Relaxed structures: MgCuAs

Films of MgCuAs with (001) faces were cut to different thicknesses. Each has the bulk's composition, and bare surfaces. The in-plane lattice was held at the bulk's, and all atoms relaxed.

MgCuAs (P4/nmm), relaxed in PBEsol (GPAW):
{"group": "P4/nmm", "origin": 2, "cell": {"a": 3.958, "c": 6.245}, "sites": [["As", "2c", 0.25, 0.25, 0.7471], ["Cu", "2a", 0.25, 0.75, 0], ["Mg", "2c", 0.25, 0.25, 0.3201]]}

The (001) surface of MgCuAs (P4/nmm), 6.2 Å film, relaxed in PBEsol (GPAW):
6
Lattice="3.9583 0 0 0 3.9583 0 0 0 16.9994" pbc="T T F"
Mg 1.979 0 6.629
As 0 1.979 6.806
Cu 0 0 8.5
Cu 1.979 1.979 8.5
As 1.979 0 10.193
Mg 0 1.979 10.37

The (001) surface of MgCuAs (P4/nmm), 12.5 Å film, relaxed in PBEsol (GPAW):
12
Lattice="3.9583 0 0 0 3.9583 0 0 0 23.2407" pbc="T T F"
Mg 1.979 0 6.622
As 0 1.979 6.811
Cu 0 0 8.53
Cu 1.979 1.979 8.53
As 1.979 0 10.086
Mg 0 1.979 10.489
Mg 1.979 0 12.752
As 0 1.979 13.154
Cu 0 0 14.71
Cu 1.979 1.979 14.71
As 1.979 0 16.43
Mg 0 1.979 16.618

The (001) surface of MgCuAs (P4/nmm), 18.7 Å film, relaxed in PBEsol (GPAW):
18
Lattice="3.9583 0 0 0 3.9583 0 0 0 29.482" pbc="T T F"
Mg 1.979 0 6.617
As 0 1.979 6.811
Cu 0 0 8.528
Cu 1.979 1.979 8.528
As 1.979 0 10.086
Mg 0 1.979 10.49
Mg 1.979 0 12.745
As 0 1.979 13.162
Cu 0 0 14.741
Cu 1.979 1.979 14.741
As 1.979 0 16.32
Mg 0 1.979 16.737
Mg 1.979 0 18.992
As 0 1.979 19.396
Cu 0 0 20.954
Cu 1.979 1.979 20.954
As 1.979 0 22.671
Mg 0 1.979 22.865
